Relaxed structures: MnIn2O4

Biaxial strain was applied to MnIn2O4 in the (001) plane. Positive strain is tensile. Indices refer to the conventional cell of the ordered crystal (Fd-3m). The atoms and the rest of the lattice relaxed, so that the only stress is the imposed one.

MnIn2O4 (Fd-3m), spin-polarized, relaxed in PBE:
{"group": "Fd-3m", "origin": 2, "cell": {"a": 9.123}, "sites": [["In", "16d", 0, 0, 0.5], ["Mn", "8a", 0.125, 0.125, 0.125], ["O", "32e", 0.0075, 0.0075, 0.7425]]}

MnIn2O4 (Fd-3m), spin-polarized, relaxed in r2SCAN:
{"group": "Fd-3m", "origin": 2, "cell": {"a": 9.031}, "sites": [["In", "16d", 0, 0, 0.5], ["Mn", "8a", 0.125, 0.125, 0.125], ["O", "32e", 0.0084, 0.0084, 0.7416]]}

MnIn2O4 (Fd-3m), -1.5% biaxial strain in the (001) plane, spin-polarized, relaxed in PBE:
{"group": "I4_1/amd", "origin": 2, "cell": {"a": 6.354, "c": 9.28}, "sites": [["In", "8c", 0, 0, 0], ["Mn", "4b", 0, 0.25, 0.375], ["O", "16h", 0, 0.0115, 0.7603]]}

MnIn2O4 (Fd-3m), -0.75% biaxial strain in the (001) plane, spin-polarized, relaxed in PBE:
{"group": "I4_1/amd", "origin": 2, "cell": {"a": 6.403, "c": 9.202}, "sites": [["In", "8c", 0, 0, 0], ["Mn", "4b", 0, 0.25, 0.375], ["O", "16h", 0, 0.0133, 0.7589]]}

MnIn2O4 (Fd-3m), +0.75% biaxial strain in the (001) plane, spin-polarized, relaxed in PBE:
{"group": "I4_1/amd", "origin": 2, "cell": {"a": 6.499, "c": 9.045}, "sites": [["In", "8c", 0, 0, 0], ["Mn", "4b", 0, 0.25, 0.375], ["O", "16h", 0, 0.0167, 0.7561]]}

MnIn2O4 (Fd-3m), +1.5% biaxial strain in the (001) plane, spin-polarized, relaxed in PBE:
{"group": "I4_1/amd", "origin": 2, "cell": {"a": 6.548, "c": 8.966}, "sites": [["In", "8c", 0, 0, 0], ["Mn", "4b", 0, 0.25, 0.375], ["O", "16h", 0, 0.0183, 0.7547]]}

MnIn2O4 (Fd-3m), +1.5% biaxial strain in the (001) plane, spin-polarized, relaxed in r2SCAN:
{"group": "I4_1/amd", "origin": 2, "cell": {"a": 6.482, "c": 8.869}, "sites": [["In", "8c", 0, 0, 0], ["Mn", "4b", 0, 0.25, 0.375], ["O", "16h", 0, 0.0203, 0.7553]]}

MnIn2O4 (Fd-3m), +1.5% biaxial strain in the (001) plane, other dimensions held, spin-polarized, relaxed in PBE:
{"group": "I4_1/amd", "origin": 2, "cell": {"a": 6.548, "c": 9.123}, "sites": [["In", "8c", 0, 0, 0], ["Mn", "4b", 0, 0.25, 0.375], ["O", "16h", 0, 0.0173, 0.7568]]}
